Orthorhombic NdCoB4 from first principles

The starting structure is that of DyOsB4 (Pbam), with Dy replaced by Nd, and Os replaced by Co.

VASP relaxed the atoms and the lattice in PBE, with PBE PAW potentials (B, Co, Nd_3), a 520 eV cutoff, Gaussian smearing of 0.1 eV and 5×2×8 k-points along the computed cell's own vectors. The spins are collinear and spin–orbit coupling is left out, so no moment has an orbital part. An atom's moment is the part within a sphere round it, so the atoms' moments needn't add up to the cell's.

Computing times, on virtual CPUs of a shared Intel Xeon server
Method | k-points | Work | Runs | Total CPU time
PBE (VASP) | 5×2×8 | 1 cell of 24 atoms, relaxed | 4 | 1.9 h
A total includes any relaxation, mostly from another method's geometry, and further runs for band edges, spin states, other properties or references, whose cells and meshes can differ.

The 4f electrons of Nd are frozen in the core, as in Nd³⁺, so no computed moment includes theirs. By Hund's rules the free ion has 3.27 μB, from spin and orbit together, and a crystal's field can lower that. The PBE formation energy is against the pure elements, each relaxed by the same method, and has no fitted corrections. In a test on known compounds, such values lay typically 0.05 eV per atom from measured enthalpies, and over 0.18 in one case of ten. It doesn't show whether the crystal is stable against other compounds.

The crystal is orthorhombic (Pbam). Its 24-atom cell in fractional coordinates:
a, b, c = 6.001, 11.631, 3.49 Å; α, β, γ = 90°, 90°, 90°
B 0.7773 0.1824 0.5
B 0.2227 0.8176 0.5
B 0.2773 0.3176 0.5
B 0.7227 0.6824 0.5
B 0.8569 0.0333 0.5
B 0.1431 0.9667 0.5
B 0.3569 0.4667 0.5
B 0.6431 0.5333 0.5
B 0.8903 0.4552 0.5
B 0.1097 0.5448 0.5
B 0.3903 0.0448 0.5
B 0.6097 0.9552 0.5
B 0.9783 0.3124 0.5
B 0.0217 0.6876 0.5
B 0.4783 0.1876 0.5
B 0.5217 0.8124 0.5
Co 0.6335 0.0882 0
Co 0.3665 0.9118 0
Co 0.1335 0.4118 0
Co 0.8665 0.5882 0
Nd 0.6262 0.3497 0
Nd 0.3738 0.6503 0
Nd 0.1262 0.1503 0
Nd 0.8738 0.8497 0

Spin moments in μB, without the 4f electrons of Nd, in the same order of atoms:
PBE: 0.00 0.00 0.00 0.00 0.00 0.00 0.00 0.00 0.00 0.00 0.00 0.00 0.00 0.00 0.00 0.00 0.00 0.00 0.00 0.00 0.00 0.00 0.00 0.00

Net spin moment of the 24-atom cell, without the 4f electrons of Nd: PBE gives 0.00 μB
Formation energy: PBE gives −0.448 eV/atom
Volume: PBE gives 10.15 Å³ per atom

In PBE the state given has no atom with a moment of 0.1 μB or more, and no gap or one of under 0.1 eV. Its spins started with sizes of 2.5 μB on Co. The crystal was first relaxed from a start with parallel spins, and two other patterns of signs were then tried at that geometry. Both ended with much the same moments as the first. An order that wasn't tried may lie lower. The relaxation kept the symmetry of the atoms and their starting spins. Any distortions of under 0.02 Å were then averaged out.